Pt2NiIrAl6 (P3m1)

This crystal was modelled from Pt2NiAgAl6 (P3m1; itself made from Pt2Al3 by substitution) by replacing Ag by Ir.

r2SCAN: meta-GGA DFT (our DFT code), gave the structure
PBEsol: plane-wave DFT (our DFT code), relaxed for itself
MACE-MPA-0: machine-learned potential, relaxed for itself
optPBE-vdW: plane-wave DFT (VASP), relaxed for itself

Computing times, on virtual CPUs of a shared AMD EPYC server
Method | k-points | One run
r2SCAN (our DFT code) | 8×8×3 | 46 s on 1 CPU
r2SCAN (VASP) | 8×8×3 | not given
PBEsol (our DFT code) | 8×8×3 | 34 s on 1 CPU
optPBE-vdW (VASP) | 8×8×3 | not given
r2SCAN+rVV10 (our DFT code) | 8×8×3 | 21 s on 1 CPU
HSE06 (our DFT code) | 8×8×3 | 58 s on 4 CPUs
MACE-MPA-0 | n/a | under 1 s on 1 CPU
PBEsol+DMFT (w2dynamics) | 10×10×4 | not given
One run is the wall time to compute the 10-atom cell from scratch, at fixed geometry with those k-points, plus any analysis of its bands, orbitals and charges, which differs between methods. DMFT's k-points and times are for primitive cells, which can have fewer atoms, and one run covers its bands and all the iterations of its loop.

The properties listed below are for a state with no moment on Ni. optPBE-vdW is a nonlocal van der Waals functional whose exchange was fitted to molecular dimers. The density of states is a broadened average over interpolated bands, and can be 20% or more from the value at the Fermi level itself.

The crystal is trigonal (P3m1). Its primitive cell in POSCAR format:
Pt2NiIrAl6
1.0
4.1482 0 0
-2.0741 3.5925 0
0 0 10.275
Al Ni Ir Pt
6 1 1 2
Direct
0.3333 0.6667 0.9998
0.6667 0.3333 0.3292
0 0 0.1871
0.3333 0.6667 0.5022
0.6667 0.3333 0.8153
0 0 0.6692
0 0 0.4217
0.6667 0.3333 0.5725
0.6667 0.3333 0.0863
0 0 0.9167

Property | r2SCAN | PBEsol | MACE-MPA-0 | optPBE-vdW
Formation energy (eV/atom) | −0.919 | −0.840 | −0.848 | −0.867
Volume per atom (Å³) | 15.31 | 15.25 | 15.67 | 15.78
Bulk modulus (GPa) | n/a | n/a | 155 | n/a
Density of states at E_F (states/eV per atom) | 0.27 | 0.29 | n/a | 0.29

It has no band gap in r2SCAN. It has none in HSE06 either. Dynamical mean-field theory (PBEsol+DMFT in w2dynamics; U = 8.5 eV and J = 0.93 eV on Ni d) describes the paramagnet at 600 K. Such results depend on U and J. The paramagnet is a Fermi liquid. It has a mass enhancement of 1.0 and no large unscreened d moment.

At 0 K, MACE-MPA-0 finds no imaginary vibration in a supercell of 40 atoms.